Relaxed structures from a DFT study of H on O's site in BeO (P63mc)

They can include metastable forms and reference structures, such as a clean host or a free molecule. Learned potentials proposed many of the starting structures, and made any amorphous part.

A periodic cell (Be52HO51, charge -3), relaxed in r2SCAN:
104
Lattice="6.7271 6.991 0 -2.6908 9.3213 0 4.0363 2.3303 8.741" pbc="T T T"
Be 0.001 6.207 0.022
Be 2.686 6.219 0
Be 5.393 6.242 0.017
Be 1.357 8.548 0.016
Be 4.064 8.536 0.035
Be -0.031 10.883 0.037
Be 2.707 10.869 0.03
Be 5.4 10.863 0.04
Be 1.347 13.208 0.027
Be 4.045 13.216 0.022
Be 1.327 3.859 0.053
H 5.777 8.914 1.055
O 1.41 3.918 1.643
O -1.34 8.557 1.634
O 5.292 10.985 1.611
O 4.061 3.907 1.667
O -0.007 6.232 1.669
O 2.678 6.217 1.676
O 5.387 6.283 1.662
O 1.313 8.544 1.671
O 3.881 8.542 1.684
O 0.126 10.882 1.662
O 2.704 10.892 1.668
O 4.027 13.261 1.663
Be 6.755 9.28 1.8
Be -1.351 10.189 2.093
Be 2.658 3.103 2.185
Be 1.325 5.389 2.193
Be 4.042 5.471 2.185
Be -0.023 7.783 2.195
Be 2.638 7.756 2.206
Be 1.385 10.101 2.203
Be 4.116 10.093 2.191
Be 2.703 12.441 2.186
Be 5.385 12.418 2.192
Be 4.032 14.829 2.186
Be 5.346 7.913 2.257
Be 6.696 8.607 3.675
O 4.028 5.43 3.844
O 2.704 12.431 3.841
O 4.035 14.775 3.841
O 2.698 3.105 3.85
O 1.344 5.444 3.855
O 5.276 7.716 3.925
O 8.136 7.735 3.864
O -0.007 7.763 3.856
O 2.656 7.767 3.866
O 1.368 10.091 3.856
O 4.046 10.097 3.863
O 5.379 12.443 3.853
O 6.738 10.138 4.074
Be 1.322 3.862 4.392
Be 4.03 3.878 4.356
Be 2.677 6.215 4.371
Be 5.378 6.227 4.393
Be 1.332 8.545 4.385
Be 4.029 8.545 4.41
Be -0.018 10.869 4.372
Be 2.71 10.864 4.364
Be 5.42 10.854 4.39
Be 4.052 13.221 4.364
Be 6.726 13.196 4.377
Be 5.376 15.57 4.384
O 4.049 3.886 5.994
O 2.687 6.228 6.011
O 5.398 6.208 6.025
O 1.337 8.546 6.037
O 9.428 8.538 6.024
O 2.693 10.863 6.008
O 4.052 13.217 6.007
O 6.734 13.206 6.037
O 5.39 15.528 6.045
O 4.025 8.55 6.058
O 5.357 10.895 6.076
O 8.108 10.896 6.062
O 6.734 8.531 6.212
Be 4.047 5.455 6.528
Be 6.737 10.066 6.53
Be 2.708 12.424 6.514
Be 2.699 3.102 6.557
Be 2.694 7.772 6.575
Be 5.418 7.781 6.576
Be 8.048 7.786 6.57
Be 1.341 10.106 6.559
Be 4.042 10.099 6.577
Be 5.384 12.428 6.58
Be 8.086 12.42 6.58
Be 4.04 14.765 6.572
Be 6.723 14.758 6.575
O 4.046 5.507 8.101
O 2.753 12.383 8.099
O 6.741 5.437 8.21
O 2.683 7.79 8.205
O 5.369 7.771 8.245
O 4.043 10.093 8.222
O 6.729 10.114 8.239
O 9.419 10.053 8.15
O 5.397 12.433 8.221
O 8.077 12.428 8.212
O 6.737 14.758 8.223
O 8.08 17.09 8.206
O 8.095 7.756 8.254
Be 4.133 3.939 8.733
Be 2.696 10.893 8.736

A periodic cell (Be52HO51, charge -3), relaxed in r2SCAN:
104
Lattice="6.7271 6.991 0 -2.6908 9.3213 0 4.0363 2.3303 8.741" pbc="T T T"
Be 1.312 3.851 0.027
Be 0 6.207 0.012
Be 5.386 6.217 0.016
Be 1.338 8.538 0.004
Be -1.368 8.557 0.034
Be -0.03 10.857 0.026
Be 2.691 10.854 0.012
Be 1.325 13.191 0.012
Be 4.032 13.196 0.01
H 0.793 2.19 1.028
O 5.323 6.095 1.649
O -1.347 8.447 1.618
O 4.046 8.531 1.627
O 5.435 10.841 1.641
O 0.131 10.888 1.596
O 4.041 13.159 1.647
O 4.038 3.855 1.657
O 1.41 4.017 1.671
O 0.001 6.216 1.66
O 2.697 6.238 1.653
O 1.353 8.531 1.652
O 2.739 10.844 1.653
Be 0.628 1.175 1.793
Be 5.464 7.719 2.079
Be 2.637 3.034 2.174
Be 4.013 5.396 2.182
Be 1.36 5.487 2.193
Be -0.036 7.802 2.184
Be 2.713 7.773 2.174
Be 1.328 10.09 2.173
Be 4.099 10.062 2.174
Be 6.863 10.058 2.245
Be 2.689 12.403 2.17
Be 5.402 12.402 2.179
Be 4.046 14.782 2.166
Be 6.787 8.541 3.66
O 2.678 3.092 3.844
O 4.016 5.413 3.842
O 5.319 7.722 3.847
O -0.002 7.757 3.847
O 2.686 7.774 3.836
O 1.354 10.083 3.832
O 4.051 10.088 3.832
O 2.689 12.408 3.826
O 5.373 12.435 3.835
O 4.026 14.745 3.833
O 1.353 5.468 3.851
O 6.721 10.215 3.914
O 8.089 7.723 4.04
Be 4.018 3.862 4.348
Be 2.69 10.845 4.347
Be 4.032 13.212 4.347
Be 1.34 3.89 4.384
Be 2.693 6.223 4.362
Be 5.384 6.226 4.358
Be 1.332 8.541 4.361
Be 4.065 8.526 4.367
Be -0.048 10.839 4.361
Be 5.386 10.876 4.392
Be 6.724 13.209 4.367
Be 5.364 15.558 4.38
O 4.036 3.87 5.985
O 2.681 6.219 6.005
O 5.379 6.199 6.013
O 1.337 8.529 6.023
O 4.023 8.535 6.028
O 9.438 8.533 6.03
O 2.69 10.842 5.987
O 5.358 10.878 6.038
O 8.072 10.888 6.021
O 4.041 13.197 5.989
O 6.724 13.193 6.023
O 5.375 15.488 6.061
O 6.711 8.547 6.194
Be 2.676 3.085 6.519
Be 4.034 5.429 6.533
Be 8.038 7.771 6.52
Be 6.72 10.06 6.549
Be 2.701 12.402 6.503
Be 2.69 7.763 6.56
Be 5.408 7.773 6.554
Be 1.334 10.092 6.556
Be 4.032 10.083 6.563
Be 5.373 12.418 6.561
Be 8.073 12.419 6.555
Be 4.024 14.748 6.562
Be 6.712 14.748 6.566
O 3.995 5.453 8.124
O 9.352 10.063 8.107
O 2.747 12.361 8.077
O 6.707 5.426 8.197
O 5.356 7.749 8.226
O 8.071 7.736 8.225
O 2.682 7.76 8.209
O 4.042 10.075 8.2
O 6.715 10.111 8.227
O 5.396 12.417 8.19
O 8.071 12.424 8.199
O 6.725 14.736 8.215
O 8.067 17.064 8.194
Be 4.037 3.756 8.721
Be 6.725 8.532 8.715
Be 8.082 10.856 8.726
Be 9.437 13.174 8.737

A periodic cell (Be52HO51, atomic moments summing to 0.5 μB), relaxed in r2SCAN:
104
Lattice="6.7271 6.991 0 -2.6908 9.3213 0 4.0363 2.3303 8.741" pbc="T T T"
H 0.294 1.745 1.214
O 1.33 3.87 1.642
O 4.034 3.877 1.637
O -0.009 6.215 1.635
O 2.687 6.208 1.64
O 1.342 8.542 1.638
O -1.366 8.572 1.625
O 5.397 10.839 1.626
O -0.024 10.866 1.645
O 2.695 10.863 1.641
O 4.038 13.202 1.64
O 5.38 6.229 1.65
O 4.058 8.528 1.651
Be 2.681 3.099 2.17
Be 1.336 5.431 2.17
Be 4.03 5.43 2.172
Be -0.01 7.774 2.167
Be 2.686 7.763 2.173
Be -1.386 10.094 2.203
Be 1.337 10.095 2.173
Be 4.048 10.078 2.181
Be 6.716 10.063 2.188
Be 2.691 12.421 2.17
Be 5.384 12.415 2.167
Be 4.03 14.769 2.176
Be 5.346 7.737 2.296
O 2.687 3.099 3.822
O 1.34 5.432 3.818
O 4.028 5.423 3.822
O -0.01 7.759 3.818
O 2.673 7.766 3.821
O 8.085 7.755 3.847
O 1.342 10.092 3.821
O 4.036 10.087 3.83
O 6.728 10.104 3.839
O 2.691 12.42 3.819
O 5.38 12.415 3.815
O 4.034 14.755 3.824
O 5.319 7.731 3.906
Be 4.031 3.872 4.346
Be 2.68 6.212 4.348
Be 6.707 8.528 4.313
Be 2.689 10.864 4.348
Be 4.041 13.2 4.345
Be 1.346 3.881 4.362
Be 5.372 6.187 4.379
Be 1.331 8.54 4.357
Be 4.005 8.539 4.391
Be 0.002 10.871 4.365
Be 5.379 10.868 4.367
Be 6.722 13.196 4.354
Be 5.379 15.527 4.368
O 4.04 3.882 5.997
O 2.679 6.219 5.991
O 5.392 6.205 6.011
O 1.337 8.542 6.009
O 4.024 8.543 6.031
O 6.728 8.543 6.006
O 9.421 8.547 6.014
O 2.691 10.86 5.993
O 5.38 10.87 6.016
O 8.077 10.873 6.012
O 4.049 13.203 5.989
O 6.727 13.2 6.007
O 5.382 15.53 6.014
Be 2.694 3.106 6.535
Be 4.033 5.457 6.498
Be 2.681 7.767 6.548
Be 5.386 7.766 6.541
Be 8.07 7.768 6.541
Be 1.343 10.095 6.542
Be 4.035 10.094 6.55
Be 6.731 10.09 6.543
Be 2.712 12.414 6.495
Be 5.384 12.424 6.545
Be 8.071 12.425 6.542
Be 4.04 14.75 6.545
Be 6.724 14.754 6.546
O 4.033 5.482 8.119
O 2.728 12.405 8.123
O 6.728 5.433 8.194
O 2.683 7.767 8.198
O 5.387 7.766 8.197
O 8.082 7.773 8.197
O 4.039 10.094 8.199
O 6.739 10.098 8.2
O 9.449 10.114 8.198
O 5.384 12.427 8.197
O 8.075 12.423 8.194
O 6.727 14.754 8.197
O 8.073 17.089 8.194
Be 4.103 3.926 8.532
Be 5.377 6.207 8.725
Be 4.037 8.54 8.725
Be 6.731 8.543 8.728
Be 9.428 8.559 8.737
Be 2.691 10.877 8.712
Be 5.387 10.873 8.728
Be 8.093 10.871 8.738
Be 4.029 13.201 8.729
Be 6.729 13.199 8.731
Be 9.42 13.201 8.712
Be 5.382 15.536 8.727
Be 8.069 15.536 8.731

A periodic cell (Be112HO111, charge +1), relaxed in r2SCAN:
224
Lattice="-1.3454 11.6517 -4.3705 -9.4179 6.991 4.3705 9.4179 -2.3303 8.741" pbc="T T T"
O -1.345 8.551 -2.718
O -2.685 10.888 -2.718
O -0.005 10.888 -2.719
O -4.023 13.204 -2.719
Be -1.345 10.091 -2.176
Be -2.81 12.36 -2.135
O 0 3.101 -0.53
O -1.344 5.434 -0.532
O -2.689 7.767 -0.534
O 0 7.767 -0.534
O -4.033 10.099 -0.536
O -1.345 10.099 -0.533
O 1.344 10.099 -0.535
O -5.378 12.43 -0.535
O -2.687 12.431 -0.546
O -6.726 14.76 -0.533
Be 0 1.553 -0.224
Be -1.354 3.888 -0.007
Be -2.693 6.215 -0.002
Be 0 6.216 -0.001
Be -4.035 8.541 0.002
Be -1.345 8.539 0.003
Be 1.346 8.541 0.002
Be -5.382 10.874 0.003
Be -2.689 10.861 0.013
Be 0 10.861 0.013
Be 2.693 10.874 0.004
Be -6.729 13.207 0.002
Be -4.047 13.213 0.013
Be -8.073 15.532 -0.002
Be -9.418 17.856 -0.007
O -1.345 13.206 1.643
H 0 1.554 1.682
O -4.031 3.881 1.653
O -1.337 3.873 1.652
O 1.338 3.873 1.652
O -5.381 6.213 1.653
O -2.69 6.212 1.651
O 0 6.211 1.653
O 2.69 6.212 1.651
O -6.725 8.545 1.652
O -4.035 8.545 1.652
O -1.345 8.544 1.652
O 1.345 8.544 1.652
O 4.035 8.544 1.653
O -8.07 10.876 1.651
O -5.38 10.875 1.652
O -2.688 10.876 1.651
O -0.001 10.876 1.651
O 2.689 10.874 1.652
O -9.418 13.206 1.653
O -6.725 13.205 1.652
O -4.034 13.206 1.651
O -8.073 15.537 1.651
O -5.381 15.536 1.652
Be 1.466 0.708 2.236
Be -2.697 3.111 2.195
Be 2.698 3.111 2.195
Be 0.001 3.245 2.236
Be -4.037 5.438 2.186
Be 4.038 5.437 2.187
Be -1.352 5.456 2.189
Be 1.352 5.456 2.189
Be -5.377 7.767 2.184
Be -2.69 7.77 2.187
Be 0 7.771 2.188
Be 2.691 7.77 2.186
Be -6.722 10.1 2.182
Be -4.035 10.098 2.188
Be -1.344 10.096 2.191
Be 1.345 10.097 2.189
Be 4.032 10.097 2.185
Be -8.071 12.432 2.183
Be -5.381 12.428 2.187
Be -2.69 12.428 2.191
Be 0 12.428 2.191
Be -9.418 14.757 2.185
Be -6.725 14.757 2.186
Be -4.037 14.759 2.191
Be -8.059 17.074 2.189
O 1.343 0.778 3.825
O 4.034 0.778 3.835
O -2.69 3.107 3.838
O 0.001 3.104 3.824
O 2.691 3.107 3.839
O 5.381 3.107 3.837
O -6.729 5.44 3.839
O -4.036 5.437 3.837
O -1.345 5.434 3.836
O 1.345 5.434 3.836
O 4.036 5.438 3.837
O -8.077 7.771 3.841
O -5.385 7.769 3.839
O -2.691 7.766 3.837
O 0 7.766 3.838
O 2.691 7.767 3.837
O 5.384 7.77 3.839
O -6.729 10.097 3.839
O -4.036 10.098 3.837
O -1.345 10.098 3.838
O 1.346 10.098 3.838
O 4.04 10.099 3.84
O -8.073 12.425 3.838
O -5.381 12.428 3.837
O -2.69 12.428 3.837
O 0 12.428 3.837
O -6.728 14.758 3.837
O -4.037 14.757 3.838
Be 0.001 1.554 4.375
Be 2.703 1.561 4.384
Be 5.384 1.556 4.372
Be -4.04 3.887 4.374
Be -1.357 3.89 4.384
Be 1.358 3.89 4.384
Be 4.042 3.887 4.374
Be -5.379 6.214 4.37
Be -2.693 6.216 4.373
Be 0 6.217 4.375
Be 2.694 6.216 4.373
Be 5.382 6.212 4.369
Be -4.033 8.546 4.37
Be -1.345 8.545 4.373
Be 1.345 8.545 4.372
Be 4.034 8.543 4.37
Be 6.728 8.534 4.364
Be -6.718 8.55 4.364
Be -8.063 10.879 4.364
Be -5.377 10.877 4.37
Be -2.69 10.875 4.373
Be 0 10.874 4.373
Be 2.688 10.876 4.37
Be -6.724 13.206 4.369
Be -4.035 13.204 4.372
Be -1.345 13.202 4.374
Be 1.345 13.204 4.372
Be -5.382 15.534 4.372
Be -2.691 15.531 4.368
O 6.725 -0.777 6.022
O 2.689 1.553 6.022
O 5.38 1.553 6.023
O -1.344 3.883 6.022
O 1.344 3.883 6.022
O 4.035 3.884 6.023
O 6.728 3.885 6.023
O -5.384 6.215 6.024
O -2.69 6.213 6.023
O 0 6.213 6.024
O 2.69 6.213 6.023
O 5.383 6.215 6.022
O -6.74 8.543 6.023
O -4.037 8.544 6.022
O -1.344 8.543 6.023
O 1.346 8.543 6.024
O 4.038 8.545 6.024
O -5.387 10.871 6.023
O -2.691 10.874 6.024
O 0.001 10.873 6.024
O 2.693 10.875 6.022
O -4.037 13.204 6.024
O -1.345 13.204 6.025
O 1.347 13.205 6.024
O -2.692 15.534 6.023
Be 4.036 0.775 6.558
Be 6.723 0.779 6.552
Be 0 3.107 6.561
Be 2.692 3.107 6.561
Be 5.381 3.107 6.556
Be 8.072 3.11 6.553
Be -4.033 5.436 6.558
Be -1.345 5.439 6.56
Be 1.345 5.439 6.56
Be 4.035 5.435 6.557
Be 6.728 5.436 6.556
Be -5.361 7.764 6.559
Be -2.687 7.767 6.557
Be 0 7.768 6.558
Be 2.688 7.766 6.557
Be 5.369 7.752 6.559
Be -4.034 10.099 6.558
Be -1.345 10.097 6.557
Be 1.343 10.097 6.557
Be 4.017 10.094 6.559
Be -2.691 12.426 6.556
Be 0.001 12.426 6.556
Be 2.69 12.428 6.557
Be -4.04 14.755 6.555
Be -1.345 14.753 6.553
O 8.078 -1.551 8.211
O 4.037 0.777 8.208
O 6.73 0.775 8.209
O 0 3.104 8.208
O 2.692 3.106 8.209
O 5.383 3.106 8.208
O -4.038 5.437 8.208
O -1.345 5.436 8.212
O 1.346 5.436 8.212
O 4.038 5.437 8.208
O -2.692 7.768 8.208
O 0 7.767 8.213
O 2.694 7.768 8.208
O -1.345 10.099 8.209
O 1.347 10.099 8.208
O -2.691 12.429 8.209
O 0 12.429 8.208
O -1.345 14.761 8.21
Be 6.719 -0.771 8.734
Be 5.378 1.555 8.741
Be 1.347 3.879 8.738
Be 4.037 3.883 8.742
Be -2.693 6.215 8.737
Be 0 6.214 8.735
Be 2.695 6.214 8.737
Be -1.348 8.547 8.736
Be 1.348 8.546 8.736
Be -2.69 10.875 8.741
Be 0 10.875 8.741
Be -1.345 13.2 8.74
O 1.346 3.882 10.393
O 0 6.214 10.404
O -1.346 8.544 10.393
Be 2.694 3.104 10.925
Be -1.36 5.429 10.898
Be 1.361 5.429 10.898
Be 0.001 7.784 10.897

A periodic cell (Be112HO111, charge -1), relaxed in r2SCAN:
224
Lattice="-1.3454 11.6517 -4.3705 -9.4179 6.991 4.3705 9.4179 -2.3303 8.741" pbc="T T T"
O -4.135 13.153 -2.8
O -1.346 8.547 -2.721
O -2.691 10.881 -2.713
O 0.005 10.868 -2.726
Be -1.358 10.123 -2.189
Be -2.645 12.604 -2.171
O -1.343 5.459 -0.565
O 0.002 3.097 -0.536
O -2.692 7.771 -0.537
O 0.002 7.772 -0.539
O -4.043 10.088 -0.529
O -1.343 10.09 -0.532
O 1.344 10.1 -0.538
O -5.384 12.424 -0.535
O -2.694 12.376 -0.458
O -6.728 14.755 -0.532
Be -1.343 3.902 -0.022
Be -2.688 6.218 -0.003
Be 0 6.217 -0.004
Be -4.038 8.544 -0.001
Be -1.343 8.547 -0.003
Be 1.344 8.548 -0.003
Be -5.38 10.875 -0.002
Be -2.692 10.858 0.011
Be -0.008 10.886 -0.017
Be -6.723 13.203 -0.003
Be -4.027 13.194 0.012
Be -1.351 13.207 0.004
Be -8.069 15.534 -0.002
Be 0.031 1.535 0.071
O -1.349 3.994 1.57
O -2.697 6.236 1.647
O 0.008 6.236 1.647
O -6.725 8.544 1.649
O 4.035 8.54 1.644
O 1.348 8.552 1.649
O -0.002 10.879 1.647
O 2.688 10.878 1.642
O -9.415 13.209 1.643
O -8.072 15.535 1.65
O -4.025 3.876 1.656
O 1.339 3.88 1.658
O -5.379 6.211 1.652
O 2.689 6.213 1.653
O -4.041 8.546 1.653
O -1.344 8.548 1.652
O -8.074 10.873 1.65
O -5.385 10.874 1.654
O -2.694 10.86 1.672
O -6.729 13.203 1.653
O -4.042 13.201 1.67
O -1.342 13.202 1.671
O -5.387 15.536 1.66
Be 1.286 0.81 2.111
Be -2.544 3.021 2.204
Be -0.13 2.978 2.2
Be 2.663 3.105 2.183
Be -4.023 5.416 2.181
Be 1.333 5.417 2.185
Be 4.031 5.436 2.186
Be -1.343 5.459 2.167
Be -5.381 7.762 2.186
Be -2.694 7.772 2.183
Be 0.003 7.773 2.183
Be 2.688 7.764 2.182
Be -6.73 10.097 2.19
Be -4.041 10.096 2.191
Be -1.345 10.098 2.186
Be 1.344 10.103 2.179
Be 4.031 10.094 2.174
Be -8.075 12.425 2.188
Be -5.385 12.427 2.191
Be -2.69 12.423 2.186
Be 0.001 12.43 2.186
Be -9.42 14.765 2.182
Be -6.73 14.758 2.185
Be -4.038 14.758 2.186
Be -8.076 17.095 2.181
H -1.217 2.255 2.594
O 1.336 0.783 3.815
O 4.034 0.778 3.833
O 2.701 3.11 3.841
O 5.383 3.108 3.834
O -6.724 5.433 3.834
O -4.035 5.438 3.838
O -1.343 5.44 3.834
O 1.351 5.446 3.842
O 4.039 5.44 3.838
O -8.057 7.758 3.819
O -5.379 7.766 3.835
O -2.691 7.77 3.838
O 0 7.77 3.837
O 2.688 7.767 3.833
O 5.382 7.772 3.837
O -6.729 10.097 3.836
O -4.041 10.097 3.843
O -1.345 10.097 3.84
O 1.339 10.098 3.831
O 4.018 10.087 3.805
O -8.076 12.425 3.837
O -5.385 12.427 3.842
O -2.692 12.427 3.844
O 0.003 12.427 3.841
O -6.73 14.757 3.837
O -4.037 14.758 3.841
O -2.701 3.112 3.879
O 0.044 3.134 3.912
Be 5.367 10.864 4.348
Be 4.031 -0.773 4.364
Be 2.679 1.555 4.355
Be 5.378 1.554 4.367
Be -4.033 3.881 4.369
Be -1.332 3.879 4.382
Be 1.359 3.891 4.382
Be 4.037 3.884 4.369
Be -8.073 6.215 4.371
Be -5.379 6.212 4.366
Be -2.688 6.209 4.365
Be 0.001 6.21 4.366
Be 2.69 6.216 4.369
Be 5.383 6.222 4.374
Be -6.73 8.544 4.372
Be -4.038 8.542 4.372
Be -1.346 8.543 4.37
Be 1.345 8.544 4.368
Be 4.034 8.544 4.367
Be 6.731 8.564 4.397
Be -8.088 10.861 4.398
Be -5.39 10.872 4.377
Be -2.694 10.873 4.371
Be -0.001 10.874 4.371
Be 2.689 10.872 4.366
Be -6.734 13.2 4.375
Be -4.038 13.204 4.373
Be -1.345 13.205 4.371
Be -5.384 15.533 4.368
O 6.728 -0.78 6.016
O 2.69 1.554 6.018
O 5.381 1.555 6.014
O -1.345 3.887 6.04
O 1.36 3.889 6.042
O 4.042 3.884 6.023
O 6.725 3.888 6.013
O -5.38 6.213 6.019
O -2.691 6.213 6.022
O 0 6.213 6.023
O 2.691 6.211 6.024
O 5.382 6.216 6.022
O -6.719 8.543 6.016
O -4.037 8.544 6.023
O -1.348 8.544 6.022
O 1.34 8.541 6.021
O 4.021 8.527 6.018
O -5.385 10.875 6.024
O -2.694 10.875 6.023
O -0.008 10.875 6.022
O 2.667 10.868 6.016
O -4.037 13.206 6.024
O -1.346 13.205 6.022
O 1.348 13.202 6.023
O -2.69 15.536 6.021
Be 8.073 3.114 6.545
Be 4.017 10.084 6.538
Be 4.037 0.779 6.554
Be 6.727 0.777 6.552
Be 0.006 3.107 6.556
Be 2.696 3.106 6.559
Be 5.385 3.106 6.557
Be -4.039 5.436 6.554
Be -1.345 5.437 6.558
Be 1.349 5.436 6.56
Be 4.04 5.439 6.556
Be 6.727 5.444 6.553
Be -5.391 7.767 6.553
Be -2.694 7.766 6.554
Be -0.002 7.765 6.553
Be 2.689 7.762 6.555
Be 5.392 7.788 6.556
Be -4.044 10.098 6.554
Be -1.35 10.099 6.555
Be 1.339 10.098 6.554
Be -2.692 12.43 6.556
Be 0.003 12.43 6.556
Be 2.715 12.426 6.551
Be -4.034 14.761 6.56
Be -1.346 14.76 6.56
O 8.082 -1.551 8.206
O 4.039 0.774 8.205
O 6.726 0.777 8.185
O 0.002 3.107 8.212
O 2.695 3.103 8.21
O 5.386 3.105 8.206
O -4.038 5.437 8.207
O -1.345 5.438 8.208
O 1.346 5.438 8.211
O 4.036 5.433 8.207
O -2.692 7.767 8.205
O -0.001 7.767 8.204
O 2.688 7.765 8.208
O -1.346 10.098 8.206
O 1.343 10.095 8.206
O -2.691 12.431 8.205
O -0.001 12.429 8.205
O -1.345 14.759 8.205
Be 2.698 1.55 8.745
Be -1.345 3.884 8.743
Be 1.349 3.881 8.742
Be 4.042 3.878 8.744
Be -2.691 6.213 8.741
Be 0.001 6.214 8.742
Be 2.693 6.213 8.743
Be -1.345 8.544 8.74
Be 1.345 8.543 8.742
Be -2.692 10.878 8.738
Be 0.002 10.877 8.738
Be -1.346 13.212 8.743
Be 5.397 1.544 8.761
O 1.347 3.879 10.389
O 0.002 6.212 10.386
O -1.343 8.545 10.386
Be 2.696 3.103 10.926
Be -1.338 5.439 10.936
Be 1.347 5.435 10.924
Be 0.001 7.759 10.935
